Relaxed structures: NiFe

A uniaxial stress strained NiFe along [001]. Positive strain is tensile. The atoms and the rest of the lattice relaxed, so that the only stress is the imposed one.

NiFe (P4/mmm), +1% uniaxial strain along [001], spin-polarized, relaxed in PBEsol (VASP):
{"group": "P4/mmm", "cell": {"a": 2.464, "c": 3.56}, "sites": [["Fe", "1d", 0.5, 0.5, 0.5], ["Ni", "1a", 0, 0, 0]]}

NiFe (P4/mmm), +2% uniaxial strain along [001], spin-polarized, relaxed in PBEsol (VASP):
{"group": "P4/mmm", "cell": {"a": 2.454, "c": 3.595}, "sites": [["Fe", "1d", 0.5, 0.5, 0.5], ["Ni", "1a", 0, 0, 0]]}

NiFe (P4/mmm), +3% uniaxial strain along [001], spin-polarized, relaxed in PBEsol (VASP):
{"group": "P4/mmm", "cell": {"a": 2.446, "c": 3.63}, "sites": [["Fe", "1d", 0.5, 0.5, 0.5], ["Ni", "1a", 0, 0, 0]]}

NiFe (P4/mmm), +3% uniaxial strain along [001], other dimensions held, spin-polarized, relaxed in PBEsol (VASP):
{"group": "P4/mmm", "cell": {"a": 2.473, "c": 3.63}, "sites": [["Fe", "1d", 0.5, 0.5, 0.5], ["Ni", "1a", 0, 0, 0]]}
